Relaxed structures: Ca4NiCu3

In Ca4NiCu3, every Cu atom was replaced by Co, Ag or Au. Each began in the structure of Ca4NiCu3, and the atoms and the lattice relaxed within its symmetry.

Ca4NiAu3 (Pmm2), held on the lattice of Ca4NiCu3, relaxed in PBEsol (VASP):
{"group": "Pmm2", "cell": {"a": 4.062, "b": 4.144, "c": 10.602}, "sites": [["Au", "1b", 0, 0.5, 0.5815], ["Au", "1c", 0.5, 0, 0.2346], ["Au", "1d", 0.5, 0.5, 0.0648], ["Ca", "1a", 0, 0, 0.9949], ["Ca", "1b", 0, 0.5, 0.2971], ["Ca", "1c", 0.5, 0, 0.5148], ["Ca", "1d", 0.5, 0.5, 0.7882], ["Ni", "1a", 0, 0, 0.7187]]}
